Relaxed structures: GaBAs2

Hydrostatic pressure was applied to GaBAs2. The atoms and the lattice relaxed at each pressure.

GaBAs2 (R3m), relaxed in r2SCAN+D3(BJ) (VASP):
{"group": "R3m", "cell": {"a": 3.679, "c": 18.331}, "sites": [["As", "3a", 0, 0, 0.1142], ["As", "3a", 0, 0, 0.6331], ["B", "3a", 0, 0, 0.0018], ["Ga", "3a", 0, 0, 0.5009]]}

GaBAs2 (R3m), relaxed in HSE06 (VASP):
{"group": "R3m", "cell": {"a": 3.686, "c": 18.407}, "sites": [["As", "3a", 0, 0, 0.3665], ["As", "3a", 0, 0, 0.8861], ["B", "3a", 0, 0, 0.9983], ["Ga", "3a", 0, 0, 0.4991]]}

GaBAs2 (R3m), at 2.5 GPa, relaxed in r2SCAN (VASP):
{"group": "R3m", "cell": {"a": 3.662, "c": 18.278}, "sites": [["As", "3a", 0, 0, 0.1141], ["As", "3a", 0, 0, 0.6332], ["B", "3a", 0, 0, 0.0016], ["Ga", "3a", 0, 0, 0.5011]]}

GaBAs2 (R3m), at 2.5 GPa, relaxed in PBEsol (Quantum ESPRESSO):
{"group": "R3m", "cell": {"a": 3.647, "c": 18.274}, "sites": [["As", "3a", 0, 0, 0.1136], ["As", "3a", 0, 0, 0.6335], ["B", "3a", 0, 0, 0.0013], ["Ga", "3a", 0, 0, 0.5016]]}

GaBAs2 (R3m), at 2.5 GPa, relaxed in r2SCAN+D3(BJ) (VASP):
{"group": "R3m", "cell": {"a": 3.645, "c": 18.212}, "sites": [["As", "3a", 0, 0, 0.1141], ["As", "3a", 0, 0, 0.6332], ["B", "3a", 0, 0, 0.0015], ["Ga", "3a", 0, 0, 0.5013]]}

GaBAs2 (R3m), at 2.5 GPa, relaxed in HSE06 (VASP):
{"group": "R3m", "cell": {"a": 3.653, "c": 18.284}, "sites": [["As", "3a", 0, 0, 0.3665], ["As", "3a", 0, 0, 0.8862], ["B", "3a", 0, 0, 0.9985], ["Ga", "3a", 0, 0, 0.4988]]}

GaBAs2 (R3m), at 5 GPa, relaxed in r2SCAN (VASP):
{"group": "R3m", "cell": {"a": 3.632, "c": 18.163}, "sites": [["As", "3a", 0, 0, 0.3668], ["As", "3a", 0, 0, 0.886], ["B", "3a", 0, 0, 0.9986], ["Ga", "3a", 0, 0, 0.4986]]}

GaBAs2 (R3m), at 5 GPa, relaxed in PBEsol (Quantum ESPRESSO):
{"group": "R3m", "cell": {"a": 3.616, "c": 18.163}, "sites": [["As", "3a", 0, 0, 0.3664], ["As", "3a", 0, 0, 0.8865], ["B", "3a", 0, 0, 0.999], ["Ga", "3a", 0, 0, 0.4981]]}

GaBAs2 (R3m), at 5 GPa, relaxed in r2SCAN+D3(BJ) (VASP):
{"group": "R3m", "cell": {"a": 3.615, "c": 18.104}, "sites": [["As", "3a", 0, 0, 0.3668], ["As", "3a", 0, 0, 0.8861], ["B", "3a", 0, 0, 0.9987], ["Ga", "3a", 0, 0, 0.4984]]}

GaBAs2 (R3m), at 5 GPa, relaxed in HSE06 (VASP):
{"group": "R3m", "cell": {"a": 3.623, "c": 18.175}, "sites": [["As", "3a", 0, 0, 0.3665], ["As", "3a", 0, 0, 0.8864], ["B", "3a", 0, 0, 0.9987], ["Ga", "3a", 0, 0, 0.4984]]}

GaBAs2 (R3m), at 7.5 GPa, relaxed in r2SCAN (VASP):
{"group": "R3m", "cell": {"a": 3.603, "c": 18.063}, "sites": [["As", "3a", 0, 0, 0.1138], ["As", "3a", 0, 0, 0.6333], ["B", "3a", 0, 0, 0.0012], ["Ga", "3a", 0, 0, 0.5017]]}

GaBAs2 (R3m), at 7.5 GPa, relaxed in PBEsol (Quantum ESPRESSO):
{"group": "R3m", "cell": {"a": 3.587, "c": 18.066}, "sites": [["As", "3a", 0, 0, 0.1133], ["As", "3a", 0, 0, 0.6336], ["B", "3a", 0, 0, 0.0008], ["Ga", "3a", 0, 0, 0.5023]]}

GaBAs2 (R3m), at 7.5 GPa, relaxed in AM05 (VASP):
{"group": "R3m", "cell": {"a": 3.587, "c": 18.05}, "sites": [["As", "3a", 0, 0, 0.1134], ["As", "3a", 0, 0, 0.6336], ["B", "3a", 0, 0, 0.0008], ["Ga", "3a", 0, 0, 0.5021]]}

GaBAs2 (R3m), at 7.5 GPa, relaxed in r2SCAN+D3(BJ) (VASP):
{"group": "R3m", "cell": {"a": 3.587, "c": 18.007}, "sites": [["As", "3a", 0, 0, 0.1137], ["As", "3a", 0, 0, 0.6333], ["B", "3a", 0, 0, 0.0011], ["Ga", "3a", 0, 0, 0.5019]]}

GaBAs2 (R3m), at 7.5 GPa, relaxed in HSE06 (VASP):
{"group": "R3m", "cell": {"a": 3.595, "c": 18.076}, "sites": [["As", "3a", 0, 0, 0.1135], ["As", "3a", 0, 0, 0.6336], ["B", "3a", 0, 0, 0.0011], ["Ga", "3a", 0, 0, 0.5019]]}
